Tetragonal Ni3TlO4 from first principles

The starting structure is that of Pd3TlO4 (Fm-3m), with Pd replaced by Ni.

Method
VASP relaxed the atoms and the lattice in PBE+U, with PBE PAW potentials (O, Ni_pv, Tl_d), a 520 eV cutoff, Gaussian smearing of 0.05 eV, U = 6.2 eV on Ni d and 4×4×4 k-points along the computed cell's own vectors. r2SCAN was run once at that geometry, with no U, from the same starting spins. The spins are collinear and spin–orbit coupling is left out, so no moment has an orbital part. An atom's moment is the part within a sphere round it, so the atoms' moments needn't add up to the cell's. In a test, such moments on V to Ni lay typically 0.2 to 0.4 μB from measured ordered moments. In a test, a search of spin orders like the one below ended with antiparallel spins for three in four known antiferromagnets, and with parallel ones for seven in eight ferromagnets.

Computing times, on virtual CPUs of a shared Intel Xeon server
Method | k-points | Work | Runs | Total CPU time
PBE+U (VASP) | 4×4×4 | 1 cell of 16 atoms, relaxed | 15 | 15 h
r2SCAN (VASP) | 4×4×4 | 1 cell of 16 atoms, fixed geometry | 1 | 2.2 h
A total includes any relaxation, mostly from another method's geometry, and further runs for band edges, spin states, other properties or references, whose cells and meshes can differ.

A machine-learned potential finds that the relaxed structure, once disturbed, distorts and gains about 7 meV per atom or more. The PBE+U formation energy is against the pure elements, each relaxed by the same method but with no U on Ni. It includes the fitted corrections of Wang et al. (2021) that the Materials Project uses: −0.687 eV for each O and −2.541 eV for each Ni. In a test on known compounds, such values lay typically 0.05 eV per atom from measured enthalpies, and over 0.18 in one case of ten. It doesn't show whether the crystal is stable against other compounds.

Structure
The crystal is tetragonal (I4/m). Its 16-atom cell in JSON:
{"lattice_angstrom": [[0.0, 4.7211, 4.754], [4.754, 0.0, 4.754], [4.754, 4.7211, 0.0]], "species": ["O", "O", "O", "O", "O", "O", "O", "O", "Ni", "Ni", "Ni", "Ni", "Ni", "Ni", "Tl", "Tl"], "fractional": [[0.1537, 0.5683, 0.1344], [0.8564, 0.8463, 0.4317], [0.8656, 0.8564, 0.8463], [0.4317, 0.8656, 0.8564], [0.1344, 0.1436, 0.1537], [0.5683, 0.1344, 0.1436], [0.8463, 0.4317, 0.8656], [0.1436, 0.1537, 0.5683], [0.0, 0.5, 0.5], [0.0, 0.5, 0.0], [0.0, 0.0, 0.5], [0.5, 0.0, 0.0], [0.5, 0.5, 0.0], [0.5, 0.0, 0.5], [0.5, 0.5, 0.5], [0.0, 0.0, 0.0]]}

Spin moments in μB, in the same order of atoms:
PBE+U: 0.02 −0.02 0.02 −0.02 0.02 −0.02 0.02 −0.02 1.71 1.71 −1.71 1.71 −1.71 −1.71 0.00 0.00
r2SCAN: 0.00 0.00 0.00 0.00 0.00 0.00 0.00 0.00 0.01 0.01 −0.01 0.01 −0.01 −0.01 0.00 0.00

Results
Net spin moment of the 16-atom cell: PBE+U gives 0.00 μB, r2SCAN gives 0.00 μB
Formation energy: PBE+U gives −0.800 eV/atom
Volume: PBE+U gives 13.34 Å³ per atom

In PBE+U the state given has antiparallel spins that cancel, and a gap at the computed k-points. Its spins started with sizes of 3 μB on Ni. The crystal was first relaxed from a start with parallel spins, and two other patterns of signs were then tried at that geometry. The lower lay 73 meV per atom of Ni below the first state, so it was relaxed in its turn and is the one given. The first had parallel spins, with a net moment of 8.12 μB for this cell. An order that wasn't tried may lie lower. The same was done from low starting moments on Ni, which ended 3 meV per atom higher, with no moment on Ni. The relaxation kept the symmetry of the atoms and their starting spins. Any distortions of under 0.02 Å were then averaged out. The crystal started in the space group Fm-3m and ended in I4/m. That change may belong to this one state at 0 K, and need not be seen in a sample. r2SCAN reached another spin state than PBE+U did.